Crystal record: Sr3FeVO7 (I4mm)

The starting structure is that of Sr3MnFeO7 (I4mm), with Mn replaced by V.

VASP relaxed the atoms and the lattice in PBE+U, with PBE PAW potentials (O, V_pv, Fe_pv, Sr_sv), a 520 eV cutoff, Gaussian smearing of 0.05 eV, U = 3.25 eV on V d, U = 5.3 eV on Fe d and 4×4×4 k-points along the computed cell's own vectors. r2SCAN was run once at that geometry, with no U, from the same starting spins. The spins are collinear and spin–orbit coupling is left out, so no moment has an orbital part. An atom's moment is the part within a sphere round it, so the atoms' moments needn't add up to the cell's. In a test, such moments on V to Ni lay typically 0.2 to 0.4 μB from measured ordered moments. In a test, a search of spin orders like the one below ended with antiparallel spins for three in four known antiferromagnets, and with parallel ones for seven in eight ferromagnets.

Computing times, on virtual CPUs of a shared Intel Xeon server
Method | k-points | Work | Runs | Total CPU time
PBE+U (VASP) | 4×4×4 | 1 cell of 24 atoms, relaxed | 13 | 7 h
r2SCAN (VASP) | 4×4×4 | 1 cell of 24 atoms, fixed geometry | 1 | 2.1 h
A total includes any relaxation, mostly from another method's geometry, and further runs for band edges, spin states, other properties or references, whose cells and meshes can differ.

A machine-learned potential finds that the relaxed structure, once disturbed, distorts and gains about 7 meV per atom or more. In a metal, r2SCAN tends to overstate moments. The PBE+U formation energy is against the pure elements, each relaxed by the same method but with no U on V or Fe. It includes the fitted corrections of Wang et al. (2021) that the Materials Project uses: −0.687 eV for each O, −1.700 eV for each V and −2.256 eV for each Fe. In a test on known compounds, such values lay typically 0.05 eV per atom from measured enthalpies, and over 0.18 in one case of ten. It doesn't show whether the crystal is stable against other compounds.

The crystal is tetragonal (I4mm). Its 24-atom cell in extended XYZ format, in Å:
24
Lattice="3.8924 3.8924 0 -3.8924 3.8924 0 1.9462 -1.9462 10.4689" pbc="T T T"
O 0 3.892 6.293
O 1.946 1.946 3.982
O 1.946 1.946 0.248
O 1.946 3.892 8.513
O 0 1.946 8.513
O 0 1.946 2.088
O 1.946 3.892 2.088
O 0 0 6.293
O -1.946 1.946 3.982
O -1.946 1.946 0.248
O 1.946 0 8.513
O 3.892 1.946 8.513
O 0 5.839 2.088
O -1.946 3.892 2.088
V 1.946 1.946 2.035
V -1.946 1.946 2.035
Fe 0 3.892 8.283
Fe 0 0 8.283
Sr 1.946 1.946 6.628
Sr 0 3.892 3.883
Sr 1.946 1.946 10.26
Sr -1.946 1.946 6.628
Sr 0 0 3.883
Sr -1.946 1.946 10.26

Spin moments in μB, in the same order of atoms:
PBE+U: −0.12 0.00 −0.02 0.00 0.00 0.00 0.00 0.12 0.00 0.02 0.00 0.00 0.00 0.00 0.00 0.00 −4.16 4.16 0.00 −0.01 0.00 0.00 0.01 0.00
r2SCAN: 0.17 0.00 0.02 0.00 0.00 −0.01 −0.01 −0.17 −0.01 −0.03 0.00 0.00 −0.01 −0.01 0.11 0.11 3.84 −3.84 0.00 0.01 0.00 0.00 −0.01 0.00

Net spin moment of the 24-atom cell: PBE+U gives 0.00 μB, r2SCAN gives 0.17 μB
Formation energy: PBE+U gives −2.733 eV/atom
Volume: PBE+U gives 13.22 Å³ per atom

In PBE+U the state given has antiparallel spins that cancel, and no gap or one of under 0.1 eV. Its spins started with sizes of 3 μB on V and 5 μB on Fe. The cell was doubled to hold this order. The crystal was first relaxed from a start with parallel spins, and two other patterns of signs were then tried at that geometry. The lower lay 2 meV per atom of Fe or V below the first state, so it was relaxed in its turn and is the one given. The first had parallel spins, with a net moment of 10.00 μB for this cell. So small a difference leaves the true order open. The relaxation kept the symmetry of the atoms and their starting spins. Any distortions of under 0.02 Å were then averaged out.